Relaxed structures: In3GaAl2N6

In In3GaAl2N6, every N atom was replaced by P, As or Sb. Each began in the structure of In3GaAl2N6, and the atoms and the lattice relaxed within its symmetry.

In3GaAl2N6 (P3m1), relaxed in r2SCAN:
{"group": "P3m1", "cell": {"a": 3.327, "c": 16.408}, "sites": [["Al", "1c", "2/3", "1/3", 0.0055], ["Al", "1c", "2/3", "1/3", 0.674], ["Ga", "1a", 0, 0, 0.1571], ["In", "1a", 0, 0, 0.5079], ["In", "1a", 0, 0, 0.8392], ["In", "1c", "2/3", "1/3", 0.3251], ["N", "1a", 0, 0, 0.2742], ["N", "1a", 0, 0, 0.6412], ["N", "1a", 0, 0, 0.9724], ["N", "1c", "2/3", "1/3", 0.12], ["N", "1c", "2/3", "1/3", 0.4559], ["N", "1c", "2/3", "1/3", 0.7875]]}

In3GaAl2P6 (P3m1), relaxed in r2SCAN:
{"group": "P3m1", "cell": {"a": 4.008, "c": 19.86}, "sites": [["Al", "1c", "2/3", "1/3", 0.0039], ["Al", "1c", "2/3", "1/3", 0.6705], ["Ga", "1a", 0, 0, 0.1617], ["In", "1a", 0, 0, 0.5049], ["In", "1a", 0, 0, 0.8383], ["In", "1c", "2/3", "1/3", 0.3286], ["P", "1a", 0, 0, 0.2807], ["P", "1a", 0, 0, 0.634], ["P", "1a", 0, 0, 0.9672], ["P", "1c", "2/3", "1/3", 0.1239], ["P", "1c", "2/3", "1/3", 0.4567], ["P", "1c", "2/3", "1/3", 0.7897]]}

In3GaAl2P6 (P3m1), relaxed in PBEsol:
{"group": "P3m1", "cell": {"a": 3.996, "c": 19.774}, "sites": [["Al", "1c", "2/3", "1/3", 0.0037], ["Al", "1c", "2/3", "1/3", 0.6702], ["Ga", "1a", 0, 0, 0.1615], ["In", "1a", 0, 0, 0.5049], ["In", "1a", 0, 0, 0.8383], ["In", "1c", "2/3", "1/3", 0.3288], ["P", "1a", 0, 0, 0.2809], ["P", "1a", 0, 0, 0.6339], ["P", "1a", 0, 0, 0.9671], ["P", "1c", "2/3", "1/3", 0.1241], ["P", "1c", "2/3", "1/3", 0.4568], ["P", "1c", "2/3", "1/3", 0.7899]]}

In3GaAl2As6 (P3m1), relaxed in r2SCAN:
{"group": "P3m1", "cell": {"a": 4.152, "c": 20.571}, "sites": [["Al", "1c", "2/3", "1/3", 0.0034], ["Al", "1c", "2/3", "1/3", 0.6703], ["As", "1a", 0, 0, 0.2814], ["As", "1a", 0, 0, 0.6337], ["As", "1a", 0, 0, 0.9667], ["As", "1c", "2/3", "1/3", 0.1238], ["As", "1c", "2/3", "1/3", 0.4569], ["As", "1c", "2/3", "1/3", 0.7898], ["Ga", "1a", 0, 0, 0.162], ["In", "1a", 0, 0, 0.5049], ["In", "1a", 0, 0, 0.8381], ["In", "1c", "2/3", "1/3", 0.329]]}

In3GaAl2As6 (P3m1), relaxed in PBEsol:
{"group": "P3m1", "cell": {"a": 4.143, "c": 20.506}, "sites": [["Al", "1c", "2/3", "1/3", 0.0033], ["Al", "1c", "2/3", "1/3", 0.6701], ["As", "1a", 0, 0, 0.2815], ["As", "1a", 0, 0, 0.6336], ["As", "1a", 0, 0, 0.9667], ["As", "1c", "2/3", "1/3", 0.1239], ["As", "1c", "2/3", "1/3", 0.457], ["As", "1c", "2/3", "1/3", 0.79], ["Ga", "1a", 0, 0, 0.1617], ["In", "1a", 0, 0, 0.5049], ["In", "1a", 0, 0, 0.8381], ["In", "1c", "2/3", "1/3", 0.3291]]}

In3GaAl2Sb6 (P3m1), relaxed in r2SCAN:
{"group": "P3m1", "cell": {"a": 4.481, "c": 22.193}, "sites": [["Al", "1c", "2/3", "1/3", 0.0032], ["Al", "1c", "2/3", "1/3", 0.6697], ["Ga", "1a", 0, 0, 0.1629], ["In", "1a", 0, 0, 0.504], ["In", "1a", 0, 0, 0.8377], ["In", "1c", "2/3", "1/3", 0.3298], ["Sb", "1a", 0, 0, 0.283], ["Sb", "1a", 0, 0, 0.6321], ["Sb", "1a", 0, 0, 0.9656], ["Sb", "1c", "2/3", "1/3", 0.1246], ["Sb", "1c", "2/3", "1/3", 0.4571], ["Sb", "1c", "2/3", "1/3", 0.7904]]}

In3GaAl2Sb6 (P3m1), relaxed in PBEsol:
{"group": "P3m1", "cell": {"a": 4.465, "c": 22.066}, "sites": [["Al", "1c", "2/3", "1/3", 0.0034], ["Al", "1c", "2/3", "1/3", 0.6697], ["Ga", "1a", 0, 0, 0.1619], ["In", "1a", 0, 0, 0.5042], ["In", "1a", 0, 0, 0.838], ["In", "1c", "2/3", "1/3", 0.3295], ["Sb", "1a", 0, 0, 0.2825], ["Sb", "1a", 0, 0, 0.6322], ["Sb", "1a", 0, 0, 0.9658], ["Sb", "1c", "2/3", "1/3", 0.1251], ["Sb", "1c", "2/3", "1/3", 0.457], ["Sb", "1c", "2/3", "1/3", 0.7907]]}
